Relaxed structures: Ti2Ta2NbVC6

A uniaxial stress strained Ti2Ta2NbVC6 along [001]. Positive strain is tensile. Indices refer to the conventional cell of the ordered crystal (Amm2). On the tetragonal axes of the simpler crystal in which V and Nb aren't told apart, [001] is of the type <001>. The atoms and the rest of the lattice relaxed, so that the only stress is the imposed one.

Ti2Ta2NbVC6 (Amm2), -1.5% uniaxial strain along [001], relaxed in r2SCAN (VASP):
{"group": "Amm2", "cell": {"a": 4.394, "b": 4.408, "c": 12.945}, "sites": [["C", "2a", 0, 0, 0.1679], ["C", "2a", 0, 0, 0.4964], ["C", "2a", 0, 0, 0.8349], ["C", "2b", 0.5, 0, 0.0003], ["C", "2b", 0.5, 0, 0.3353], ["C", "2b", 0.5, 0, 0.6643], ["Nb", "2b", 0.5, 0, 0.8362], ["Ta", "2a", 0, 0, 0.6647], ["Ta", "2b", 0.5, 0, 0.1657], ["Ti", "2a", 0, 0, 0.9977], ["Ti", "2b", 0.5, 0, 0.4978], ["V", "2a", 0, 0, 0.3386]]}

Ti2Ta2NbVC6 (Amm2), -1.5% uniaxial strain along [001], relaxed in PBEsol (Quantum ESPRESSO):
{"group": "Amm2", "cell": {"a": 4.361, "b": 4.374, "c": 12.839}, "sites": [["C", "2a", 0, 0, 0.1681], ["C", "2a", 0, 0, 0.496], ["C", "2a", 0, 0, 0.8352], ["C", "2b", 0.5, 0, 0.0002], ["C", "2b", 0.5, 0, 0.3356], ["C", "2b", 0.5, 0, 0.6642], ["Nb", "2b", 0.5, 0, 0.8359], ["Ta", "2a", 0, 0, 0.6648], ["Ta", "2b", 0.5, 0, 0.1659], ["Ti", "2a", 0, 0, 0.9981], ["Ti", "2b", 0.5, 0, 0.4981], ["V", "2a", 0, 0, 0.3378]]}

Ti2Ta2NbVC6 (Amm2), -3% uniaxial strain along [001], relaxed in r2SCAN (VASP):
{"group": "Amm2", "cell": {"a": 4.408, "b": 4.42, "c": 12.748}, "sites": [["C", "2a", 0, 0, 0.1681], ["C", "2a", 0, 0, 0.4959], ["C", "2a", 0, 0, 0.8352], ["C", "2b", 0.5, 0, 0.0003], ["C", "2b", 0.5, 0, 0.3356], ["C", "2b", 0.5, 0, 0.6641], ["Nb", "2b", 0.5, 0, 0.8359], ["Ta", "2a", 0, 0, 0.6648], ["Ta", "2b", 0.5, 0, 0.1661], ["Ti", "2a", 0, 0, 0.9982], ["Ti", "2b", 0.5, 0, 0.498], ["V", "2a", 0, 0, 0.3378]]}

Ti2Ta2NbVC6 (Amm2), -3% uniaxial strain along [001], relaxed in PBEsol (Quantum ESPRESSO):
{"group": "Amm2", "cell": {"a": 4.373, "b": 4.385, "c": 12.644}, "sites": [["C", "2a", 0, 0, 0.1682], ["C", "2a", 0, 0, 0.4956], ["C", "2a", 0, 0, 0.8355], ["C", "2b", 0.5, 0, 0.0003], ["C", "2b", 0.5, 0, 0.3359], ["C", "2b", 0.5, 0, 0.6639], ["Nb", "2b", 0.5, 0, 0.8357], ["Ta", "2a", 0, 0, 0.6648], ["Ta", "2b", 0.5, 0, 0.1663], ["Ti", "2a", 0, 0, 0.9986], ["Ti", "2b", 0.5, 0, 0.4982], ["V", "2a", 0, 0, 0.3371]]}

Ti2Ta2NbVC6 (Amm2), -4.5% uniaxial strain along [001], relaxed in r2SCAN (VASP):
{"group": "Amm2", "cell": {"a": 4.421, "b": 4.432, "c": 12.551}, "sites": [["C", "2a", 0, 0, 0.1683], ["C", "2a", 0, 0, 0.4955], ["C", "2a", 0, 0, 0.8355], ["C", "2b", 0.5, 0, 0.0003], ["C", "2b", 0.5, 0, 0.3359], ["C", "2b", 0.5, 0, 0.6638], ["Nb", "2b", 0.5, 0, 0.8357], ["Ta", "2a", 0, 0, 0.6647], ["Ta", "2b", 0.5, 0, 0.1664], ["Ti", "2a", 0, 0, 0.9987], ["Ti", "2b", 0.5, 0, 0.4981], ["V", "2a", 0, 0, 0.3371]]}

Ti2Ta2NbVC6 (Amm2), -4.5% uniaxial strain along [001], relaxed in PBEsol (Quantum ESPRESSO):
{"group": "Amm2", "cell": {"a": 4.385, "b": 4.396, "c": 12.448}, "sites": [["C", "2a", 0, 0, 0.1683], ["C", "2a", 0, 0, 0.4952], ["C", "2a", 0, 0, 0.8358], ["C", "2b", 0.5, 0, 0.0003], ["C", "2b", 0.5, 0, 0.3361], ["C", "2b", 0.5, 0, 0.6637], ["Nb", "2b", 0.5, 0, 0.8354], ["Ta", "2a", 0, 0, 0.6648], ["Ta", "2b", 0.5, 0, 0.1665], ["Ti", "2a", 0, 0, 0.9991], ["Ti", "2b", 0.5, 0, 0.4983], ["V", "2a", 0, 0, 0.3366]]}

Ti2Ta2NbVC6 (Amm2), -4.5% uniaxial strain along [001], other dimensions held, relaxed in r2SCAN (VASP):
{"group": "Amm2", "cell": {"a": 4.38, "b": 4.397, "c": 12.551}, "sites": [["C", "2a", 0, 0, 0.1683], ["C", "2a", 0, 0, 0.4955], ["C", "2a", 0, 0, 0.8355], ["C", "2b", 0.5, 0, 0.0003], ["C", "2b", 0.5, 0, 0.3359], ["C", "2b", 0.5, 0, 0.6638], ["Nb", "2b", 0.5, 0, 0.8357], ["Ta", "2a", 0, 0, 0.6648], ["Ta", "2b", 0.5, 0, 0.1664], ["Ti", "2a", 0, 0, 0.9986], ["Ti", "2b", 0.5, 0, 0.4981], ["V", "2a", 0, 0, 0.3371]]}

Ti2Ta2NbVC6 (Amm2), -4.5% uniaxial strain along [001], other dimensions held, relaxed in PBEsol (Quantum ESPRESSO):
{"group": "Amm2", "cell": {"a": 4.349, "b": 4.364, "c": 12.448}, "sites": [["C", "2a", 0, 0, 0.1683], ["C", "2a", 0, 0, 0.4952], ["C", "2a", 0, 0, 0.8357], ["C", "2b", 0.5, 0, 0.0003], ["C", "2b", 0.5, 0, 0.3361], ["C", "2b", 0.5, 0, 0.6637], ["Nb", "2b", 0.5, 0, 0.8354], ["Ta", "2a", 0, 0, 0.6648], ["Ta", "2b", 0.5, 0, 0.1665], ["Ti", "2a", 0, 0, 0.999], ["Ti", "2b", 0.5, 0, 0.4983], ["V", "2a", 0, 0, 0.3366]]}
